TlHF2 (P63/mmc)

The starting structure is a calculated one from the Alexandria database (agm005648419).

How was it computed?
Structure relaxed by HSE06 in our DFT code. Also run on that structure: RPA@r2SCAN (VASP). Relaxed separately: r2SCAN (our DFT code).

Computing times, on virtual CPUs of a shared AMD EPYC server
Method | k-points | One run
HSE06 (our DFT code) | 7×7×3 | 37 s on 2 CPUs
r2SCAN (our DFT code) | 7×7×3 | 18 s on 1 CPU
mBJ (VASP) | 7×7×3 | not given
TASK (VASP) | 7×7×3 | not given
Hartree-Fock (our DFT code) | 4×4×2 | 49 s on 1 CPU
RPA@r2SCAN (VASP) | n/a | not given
HSE06+BSE (VASP) | 6×6×2 | not given
One run is the wall time to compute the 8-atom cell from scratch, at fixed geometry with those k-points, plus any analysis of its bands, orbitals and charges, which differs between methods. Semilocal runs correct the energies, forces and stresses of Hartree-Fock (our DFT code) for a coarse k-mesh, and a single run's time leaves them out. The time of a method with +BSE in its name includes its semilocal bands and screening, but not the run whose gap it borrows. The RPA's time for a cell covers about twenty starts of its program, on the primitive cell and several k-meshes, which count as one run.

Spin-orbit coupling is left out of the properties listed below, though the crystal holds Tl. The RPA's numerical error is about 5 meV per atom in a crystal with a clear gap and 15 in one without, or at times three times that, so it doesn't resolve smaller differences.

What does the calculation predict?
Property | Method and value
Band gap (eV) | HSE06 gives 4.89, r2SCAN gives 3.90
Formation energy (eV/atom) | HSE06 gives −1.774, r2SCAN gives −1.797, RPA@r2SCAN gives −1.718
Volume per atom (Å³) | HSE06 gives 20.36, r2SCAN gives 19.39
Bulk modulus (GPa) | HSE06 gives 20, r2SCAN gives 25
Harmonic-mean electron mass (m_e) | HSE06 gives 0.591, r2SCAN gives 0.580

In HSE06 the gap is indirect. Hartree-Fock typically makes a semiconductor's gap 5.9 eV too wide. Hartree-Fock in our DFT code disagrees on the band gap, giving 10.75 eV. mBJ in the program VASP disagrees on the harmonic-mean electron mass, giving 0.812 m_e. Excitons were added by the Bethe-Salpeter equation (HSE06+BSE, in VASP), on r2SCAN bands moved rigidly to the gap of HSE06. In tests, such excitons' binding energies lay 10 to 90% above those of published calculations. The ions are held still. In a polar crystal their screening weakens the real binding, at times severalfold if it is well under 1 eV. The equation's k-mesh and limited bands can put its refractive index 5% off, or 10% near the absorption edge. HSE06's gap is often 1 to 3 eV too narrow in a wide-gap crystal, and about 1 eV in a thin film, which puts the excitons too low by as much, and an index up to 15% too high. In HSE06+BSE, the lowest direct exciton's binding energy is 1.28 eV, the lowest bright exciton's energy is 4.29 eV and the mean refractive index at 589 nm is 1.76. The binding energy counts from the smallest direct gap, and that exciton is bright.

What is known of its stability?
At 0 K, PBEsol in our DFT code finds no imaginary vibration at the zone centre, though Hartree-Fock in our DFT code finds it unstable, with imaginary vibration at the zone centre (down to 304i cm⁻¹).

Where are the atoms?
Hexagonal, P63/mmc (No. 194), with a = 4.358 Å, c = 9.904 Å
H 2c (1/3, 2/3, 1/4)
F 4f (1/3, 2/3, 0.136)
Tl 2a (0, 0, 0)